Relaxed structures: Cs2ScTa2O8

In Cs2ScTa2O8, every Cs atom was replaced by Na, K or Rb. Each began in the structure of Cs2ScTa2O8, and the atoms and the lattice relaxed within its symmetry.

Rb2ScTa2O8 (P4/mmm), held on the lattice of Cs2ScTa2O8, relaxed in PBE (VASP):
{"group": "P4/mmm", "cell": {"a": 3.869, "c": 15.221}, "sites": [["O", "1c", 0.5, 0.5, 0], ["O", "1d", 0.5, 0.5, 0.5], ["O", "2h", 0.5, 0.5, 0.2614], ["O", "4i", 0, 0.5, 0.1104], ["Rb", "2g", 0, 0, 0.3747], ["Sc", "1a", 0, 0, 0], ["Ta", "2h", 0.5, 0.5, 0.1419]]}
